Triclinic InGaAs2O8 from first principles

This crystal was derived from ScSbO4 (P21/c) by replacing Sc by Ga, then replacing 50% of the Ga by In in an ordered pattern, then replacing Sb by As.

Our DFT code relaxed the cell in r2SCAN, with our DFT code's soft PAW datasets, plane waves to 500 eV, Gaussian smearing of 0.02 eV. A copy was also relaxed with the hybrid HSE06 (our DFT code) and PBEsol (our DFT code).

Computing times, on virtual CPUs of a shared AMD EPYC server
Method | k-points | One run
r2SCAN (our DFT code) | 5×6×5 | 73 s on 1 CPU
PBEsol (our DFT code) | 5×6×5 | 56 s on 1 CPU
SCAN (VASP) | 5×6×5 | not given
TPSSh (VASP) | 3×3×3 | not given
HSE06 (our DFT code) | 3×4×3 | 63 s on 1 CPU
One run is the wall time to compute the 12-atom cell from scratch, at fixed geometry with those k-points, plus any analysis of its bands, orbitals and charges, which differs between methods. Semilocal runs correct the energies, forces and stresses of HSE06 (our DFT code) for a coarse k-mesh, and a single run's time leaves them out.

The HSE06 k-mesh is coarse, which can put its gap about 0.05 eV off.

data_InGaAs2O8
_symmetry_space_group_name_H-M 'P-1'
_symmetry_Int_Tables_number 2
_cell_length_a 4.548
_cell_length_b 5.322
_cell_length_c 5.401
_cell_angle_alpha 68.51
_cell_angle_beta 88.52
_cell_angle_gamma 89.48
loop_
_atom_site_label
_atom_site_fract_x
_atom_site_fract_y
_atom_site_fract_z
O1 0.1825 0.6162 0.1826
O2 0.3561 0.1328 0.1727
O3 0.7249 0.3238 0.3592
O4 0.2183 0.184 0.6268
In1 0 0 0
Ga1 0.5 0.5 0
As1 0 0.5 0.5
As2 0.5 0 0.5

At 0 K, r2SCAN finds no imaginary vibration at the zone centre.

Band gap (eV): r2SCAN gives 1.54, HSE06 gives 2.85, PBEsol gives 0.78
Formation energy (eV/atom): r2SCAN gives −1.545, HSE06 gives −1.411, PBEsol gives −1.450
Volume per atom (Å³): r2SCAN gives 10.13, HSE06 gives 10.06, PBEsol gives 10.23
Bulk modulus (GPa): PBEsol gives 193
Harmonic-mean electron mass (m_e): r2SCAN gives 0.255, HSE06 gives 0.273, PBEsol gives 0.222
Harmonic-mean hole mass (m_e): r2SCAN gives 1.50, HSE06 gives 1.44, PBEsol gives 1.49

In r2SCAN the gap is direct; the valence edge is mainly O p.